Relaxed structures: PtSe2

Sheets with different numbers of (0001) layers were taken from layered PtSe2, stacked as in the bulk. Each sheet stands free in vacuum, and its atoms and in-plane lattice relaxed.

A sheet of PtSe2 (P-3m1), 5 layers, relaxed in PBE+D3(BJ) (VASP):
15
Lattice="3.7565 0 0 -1.8783 3.2532 0 0 0 34.8154" pbc="T T F"
Se 0 2.169 6.379
Pt 0 0 7.689
Se 1.878 1.084 8.966
Se 0 2.169 11.27
Pt 0 0 12.558
Se 1.878 1.084 13.847
Se 0 2.169 16.118
Pt 0 0 17.408
Se 1.878 1.084 18.697
Se 0 2.169 20.968
Pt 0 0 22.257
Se 1.878 1.084 23.546
Se 0 2.169 25.85
Pt 0 0 27.127
Se 1.878 1.084 28.436
